Crystal record: NiRu4 (I4/mmm)

NiRu4 was modelled from NiCu4 (I4/mmm) by replacing Cu by Ru.

How was it computed?
VASP relaxed the cell in r2SCAN, with PBE PAW potentials (Ni, Ru_pv), a 500 eV cutoff, Gaussian smearing of 0.1 eV. A copy was also relaxed with the machine-learned potential PET-OMat-S.

Computing times, on virtual CPUs of a shared Intel Xeon server
Method | k-points | One run
r2SCAN (VASP) | 15×15×15 | 2.9 min on 8 CPUs
MS0 (VASP) | 15×15×15 | 14 min on 2 CPUs
PET-OMat-S | n/a | under 1 s on 1 CPU
One run is the wall time to compute the 5-atom cell from scratch, at fixed geometry with those k-points, plus any analysis of its bands, orbitals and charges, which differs between methods.

The properties listed below are for a state with no moment on Ni. The density of states is a broadened average over interpolated bands, and can be 20% or more from the value at the Fermi level itself.

Where are the atoms?
The crystal is tetragonal (I4/mmm). Its primitive cell in fractional coordinates:
a, b, c = 2.665, 2.665, 9.394 Å; α, β, γ = 98.16°, 81.84°, 90°
Ni 0 0 0
Ru 0.1956 0.8044 0.6088
Ru 0.8044 0.1956 0.3912
Ru 0.403 0.597 0.194
Ru 0.597 0.403 0.806

What does the calculation predict?
Property | r2SCAN | PET-OMat-S
Formation energy (eV/atom) | 0.148 | 0.132
Volume per atom (Å³) | 13.07 | 13.30
Bulk modulus (GPa) | n/a | 256
Density of states at E_F (states/eV per atom) | 1.23 | n/a

It has no band gap in r2SCAN, and the states at the Fermi level are mainly Ru d and Ni d.

What is known of its stability?
At 0 K, PET-OMat-S finds no imaginary vibration in a supercell of 80 atoms. In r2SCAN it is unstable against its elements.